Computed properties of MnFe2CoPt2 (P2/m)

MnFe2CoPt2 was derived from MnFe2CoNi2 (P2/m; itself made from NiFe by substitution) by replacing Ni by Pt.

How was it computed?
We optimised the atoms and lattice with plane-wave PBE in VASP, keeping the symmetry. For comparison we relaxed it with the machine-learned potential PET-OMat-S.

Computing times, on virtual CPUs of a shared server
Method | k-points | One run
PBE (VASP) | 9×14×6 | 3.2 min on 8 CPUs
PET-OMat-S | n/a | under 1 s on 1 CPU
One run is the wall time to compute the 6-atom cell from scratch, at fixed geometry with those k-points, plus any analysis of its bands, orbitals and charges, which differs between methods.

The density of states is a broadened average over interpolated bands, and can be 20% or more from the value at the Fermi level itself. The formation energy's elemental references include antiferromagnetic fcc Mn. Bulk MnFe2CoPt2 was computed with parallel spins. At its relaxed geometry under PBE, one antiparallel start ends within 15 meV per magnetic atom, so the true order is left open.

What does the calculation predict?
Formation energy (eV/atom): PBE gives −0.125, PET-OMat-S gives −0.143
Spin moment per atom (μB): PBE gives 1.97
Volume per atom (Å³): PBE gives 13.56, PET-OMat-S gives 13.51
Bulk modulus (GPa): PET-OMat-S gives 188
Density of states at E_F (states/eV per atom): PBE gives 0.90

It has no band gap in PBE.

What is known of its stability?
At 0 K, PET-OMat-S finds no imaginary vibration in a supercell of 24 atoms.

Where are the atoms?
The crystal is monoclinic (P2/m). Its primitive cell in extended XYZ format, in Å:
6
Lattice="0 -0.7787 4.4286 2.7911 0 0 0 6.54 0.2319" pbc="T T T"
Mn 0 0 0
Fe 0 1.522 2.955
Fe 0 4.239 1.705
Co 1.396 -0.389 2.214
Pt 1.396 2.079 0.821
Pt 1.396 3.683 3.839